Relaxed structures: PbCdTe2

Sheets with different numbers of (0001) layers were taken from layered PbCdTe2, stacked as in the bulk. Indices refer to the conventional cell of the ordered crystal (R3m). Each sheet stands free in vacuum, and its atoms and in-plane lattice relaxed.

PbCdTe2 (R3m), relaxed in PBE+D3(BJ) (GPAW):
{"group": "R3m", "cell": {"a": 4.534, "c": 24.982}, "sites": [["Cd", "3a", 0, 0, 0.9883], ["Pb", "3a", 0, 0, 0.1095], ["Te", "3a", 0, 0, 0.6226], ["Te", "3a", 0, 0, 0.8373]]}

A sheet of PbCdTe2 (R3m), 1 layer, relaxed in PBE+D3(BJ) (GPAW):
4
Lattice="4.5309 0 0 -2.2655 3.9239 0 0 0 18.3787" pbc="T T F"
Te 0 0 6.478
Pb 0 2.616 8.028
Cd 0 2.616 11.108
Te 0 0 11.881

A sheet of PbCdTe2 (R3m), 2 layers, relaxed in PBE+D3(BJ) (GPAW):
8
Lattice="4.5423 0 0 -2.2712 3.9338 0 0 0 26.7233" pbc="T T F"
Te 0 0 6.477
Pb 0 2.623 8.015
Cd 0 2.623 11.076
Te 0 0 11.841
Te 0 2.623 14.855
Pb 2.271 1.311 16.393
Cd 2.271 1.311 19.474
Te 0 2.623 20.234

A sheet of PbCdTe2 (R3m), 3 layers, relaxed in PBE+D3(BJ) (GPAW):
12
Lattice="4.5459 0 0 -2.2729 3.9368 0 0 0 35.068" pbc="T T F"
Te 0 0 6.474
Pb 0 2.625 8.012
Cd 0 2.625 11.077
Te 0 0 11.839
Te 0 2.625 14.845
Pb 2.273 1.312 16.376
Cd 2.273 1.312 19.435
Te 0 2.625 20.198
Te 2.273 1.312 23.207
Pb 0 0 24.744
Cd 0 0 27.826
Te 2.273 1.312 28.584
